Relaxed structures: Ba2WO5

In Ba2WO5, one Ba atom in 8 (site 1 of 2) was replaced by Ce or Er. All runs used one cell of 32 atoms, in which the atoms and the lattice relaxed.

Ba2WO5 (Pnma), relaxed in PBEsol:
{"group": "Pnma", "cell": {"a": 7.362, "b": 5.691, "c": 11.437}, "sites": [["Ba", "4c", 0.023, 0.25, 0.214], ["Ba", "4c", 0.1778, 0.75, 0.4158], ["O", "4a", 0, 0, 0], ["O", "4c", 0.0265, 0.75, 0.1961], ["O", "4c", 0.225, 0.25, 0.4075], ["O", "8d", 0.1739, 0.0079, 0.6141], ["W", "4c", 0.1791, 0.75, 0.0656]]}

Ba2WO5 (Pnma), relaxed in r2SCANh:
{"group": "Pnma", "cell": {"a": 7.409, "b": 5.722, "c": 11.515}, "sites": [["Ba", "4c", 0.0216, 0.25, 0.2146], ["Ba", "4c", 0.1773, 0.75, 0.4156], ["O", "4a", 0, 0, 0], ["O", "4c", 0.027, 0.75, 0.1944], ["O", "4c", 0.2253, 0.25, 0.4095], ["O", "8d", 0.1773, 0.0106, 0.6141], ["W", "4c", 0.1779, 0.75, 0.0657]]}

Ce substituting for Ba (site 1 of 2) in Ba2WO5 (Pnma), 1 in 8, spin-polarized, relaxed in PBEsol:
32
Lattice="0.0003 -5.6899 -0.0267 -7.3614 0.0007 0.005 0.0093 -0.0527 -11.2147" pbc="T T T"
W -1.237 -4.273 -10.531
Ba -4.831 -4.321 -10.416
O -5.303 -1.424 -10.255
O -2.35 -5.669 -10.001
O -2.39 -2.92 -9.956
O -0.186 -4.263 -9.017
Ba -0.129 -1.427 -8.825
Ba -3.806 -1.498 -8.059
O -3.876 -4.455 -7.833
O -6.011 -2.912 -6.864
O -6.183 -5.639 -6.807
O -1.635 -1.374 -6.599
Ba -1.258 -4.292 -6.522
W -4.951 -4.339 -6.336
O -3.546 -3.018 -5.64
O -3.79 -0.168 -5.52
W -2.413 -1.47 -4.847
Ba -6.031 -1.476 -4.624
O -5.546 -4.269 -4.437
O -1.176 -2.771 -4.329
O -1.623 -5.657 -4.083
O -3.548 -1.848 -3.376
Ce -3.578 -4.19 -3.154
Ba -7.253 -4.249 -2.461
O -7.21 -1.351 -2.252
O -4.891 -0.051 -1.502
O -4.999 -2.84 -1.421
O -2.171 -4.195 -1.17
Ba -2.338 -1.374 -0.995
W -6.036 -1.4 -0.828
O -7.323 -5.591 -0.091
O -0.019 -2.793 -0.073

Er substituting for Ba (site 1 of 2) in Ba2WO5 (Pnma), 1 in 8, spin-polarized, relaxed in PBEsol:
32
Lattice="0.0105 -5.6672 0.0199 -7.3784 0.0137 0.0304 0.0455 0.0395 -11.2066" pbc="T T T"
W -1.209 -4.247 -10.468
Ba -4.847 -4.189 -10.327
O -5.287 -1.404 -10.226
O -2.284 -2.847 -9.891
O -2.337 -5.593 -9.845
O -0.096 -4.263 -8.986
Ba -0.098 -1.422 -8.772
Ba -3.791 -1.331 -7.998
O -3.939 -4.023 -7.773
O -5.999 -5.603 -6.756
O -6.223 -2.908 -6.653
O -1.629 -1.551 -6.588
Ba -1.283 -4.238 -6.515
W -4.966 -4.176 -6.235
O -3.49 -5.514 -5.673
O -3.826 -2.593 -5.519
W -2.383 -1.367 -4.81
Ba -5.936 -1.342 -4.509
O -1.032 -0.179 -4.434
O -5.471 -4.276 -4.336
O -1.747 -2.907 -4.001
O -3.435 -0.84 -3.338
Er -3.71 -4.298 -2.872
Ba -7.335 -4.258 -2.431
O -7.266 -1.482 -2.215
O -4.922 -2.75 -1.487
O -5.048 -5.638 -1.382
O -2.19 -4.299 -1.062
Ba -2.374 -1.449 -0.947
W -6.09 -1.419 -0.789
O -0.045 -0.058 -0.062
O -7.337 -2.914 -0.031
